Computed properties of GaAlAsBi (P3m1)

GaAlAsBi was built from GaAlAsSb (P3m1; itself made from GaAs by substitution) by replacing Sb by Bi.

Method
r2SCAN: meta-GGA DFT (our DFT code), gave the structure
PBEsol: plane-wave DFT (our DFT code), relaxed for itself

Computing times, on virtual CPUs of a shared AMD EPYC server
Method | k-points | One run
r2SCAN (our DFT code) | 11×11×3 | 2.2 min on 1 CPU
PBEsol (our DFT code) | 11×11×3 | 67 s on 1 CPU
TASK (VASP) | 11×11×3 | not given
SCAN (VASP) | 11×11×3 | not given
HISS (our DFT code) | 6×6×2 | 97 s on 2 CPUs
HSE06 (our DFT code) | 10×10×3 | 2.1 min on 8 CPUs
One run is the wall time to compute the 8-atom cell from scratch, at fixed geometry with those k-points, plus any analysis of its bands, orbitals and charges, which differs between methods.

For the thermal conductivity, force constants were fitted to randomly displaced supercells, with k-meshes of their own, for the phonons' Boltzmann equation with three-phonon, four-phonon and isotope scattering. The crystal is perfect, ordered and at its 0 K volume, and conduction and scattering by electrons are left out. With r2SCAN or PBEsol, half of about 90 measured crystals came within a fifth and nine in ten within a factor of 2, not counting the softest and most anharmonic, for which no value is given. Where a gap was too narrow for Born charges, long-range dipole forces are left out, which in tests changed a value by up to about 10%. A random alloy can conduct several times less than an ordered one, and tens of times less if its masses differ widely. A learned potential lacks long-range dipole forces, and is typically 10 to 25% from DFT.

Structure
The crystal is trigonal (P3m1). Its primitive cell in POSCAR format:
GaAlAsBi
1.0
4.2403 0 0
-2.1201 3.6722 0
0 0 14.0111
Al Ga As Bi
2 2 2 2
Direct
0.3333 0.6667 0.521
0.6667 0.3333 0.75
0.6667 0.3333 0.2508
0.3333 0.6667 0.9803
0.3333 0.6667 0.6975
0.6667 0.3333 0.9272
0.3333 0.6667 0.1765
0.6667 0.3333 0.4447

Stability
At 0 K, r2SCAN finds no imaginary vibration at the zone centre.

Properties
Property | r2SCAN | PBEsol
Formation energy (eV/atom) | −0.203 | −0.080
Volume per atom (Å³) | 27.27 | 27.07
Mean lattice thermal conductivity at 300 K (W/(m K)) | 8.8 | 4.7
Bulk modulus (GPa) | n/a | 52

It has no band gap in r2SCAN. It has none in HSE06 either.